Relaxed structures: PtNi3Ge4

Biaxial strain was applied to PtNi3Ge4 in the (100) plane. Positive strain is tensile. Indices refer to the conventional cell of the ordered crystal (Pm). The atoms and the rest of the lattice relaxed, so that the only stress is the imposed one.

PtNi3Ge4 (Pm), +0.75% biaxial strain in the (100) plane, relaxed in PBEsol (Quantum ESPRESSO):
{"group": "Pm", "cell": {"a": 5.354, "b": 3.535, "c": 5.911, "beta": 90.14}, "sites": [["Ge", "1a", 0.1859, 0, 0.3948], ["Ge", "1a", 0.6941, 0, 0.0974], ["Ge", "1b", 0.3005, 0.5, 0.9255], ["Ge", "1b", 0.8274, 0.5, 0.5805], ["Ni", "1a", 0.0029, 0, 0.8134], ["Ni", "1b", 0.4969, 0.5, 0.3055], ["Ni", "1b", 0.989, 0.5, 0.1936], ["Pt", "1a", 0.5034, 0, 0.6893]]}

PtNi3Ge4 (Pm), +1.5% biaxial strain in the (100) plane, relaxed in PBEsol (Quantum ESPRESSO):
{"group": "Pm", "cell": {"a": 5.314, "b": 3.562, "c": 5.955, "beta": 90.12}, "sites": [["Ge", "1a", 0.1873, 0, 0.3942], ["Ge", "1a", 0.6951, 0, 0.0979], ["Ge", "1b", 0.2993, 0.5, 0.9248], ["Ge", "1b", 0.8266, 0.5, 0.5804], ["Ni", "1a", 0.0024, 0, 0.8117], ["Ni", "1b", 0.4968, 0.5, 0.3045], ["Ni", "1b", 0.9897, 0.5, 0.1956], ["Pt", "1a", 0.5029, 0, 0.6909]]}

PtNi3Ge4 (Pm), +2.25% biaxial strain in the (100) plane, relaxed in PBEsol (Quantum ESPRESSO):
{"group": "Pm", "cell": {"a": 5.271, "b": 3.588, "c": 5.999, "beta": 90.1}, "sites": [["Ge", "1a", 0.1889, 0, 0.3937], ["Ge", "1a", 0.6965, 0, 0.0982], ["Ge", "1b", 0.2977, 0.5, 0.9241], ["Ge", "1b", 0.8256, 0.5, 0.5805], ["Ni", "1a", 0.002, 0, 0.8097], ["Ni", "1b", 0.4967, 0.5, 0.303], ["Ni", "1b", 0.9902, 0.5, 0.1979], ["Pt", "1a", 0.5024, 0, 0.6927]]}

PtNi3Ge4 (Pm), +2.25% biaxial strain in the (100) plane, other dimensions held, relaxed in PBEsol (Quantum ESPRESSO):
{"group": "Pm", "cell": {"a": 5.394, "b": 3.588, "c": 5.999, "beta": 90.16}, "sites": [["Ge", "1a", 0.1894, 0, 0.3951], ["Ge", "1a", 0.6971, 0, 0.0973], ["Ge", "1b", 0.2979, 0.5, 0.9244], ["Ge", "1b", 0.8233, 0.5, 0.5804], ["Ni", "1a", 0.0009, 0, 0.8108], ["Ni", "1b", 0.4983, 0.5, 0.3029], ["Ni", "1b", 0.9916, 0.5, 0.1971], ["Pt", "1a", 0.5016, 0, 0.692]]}
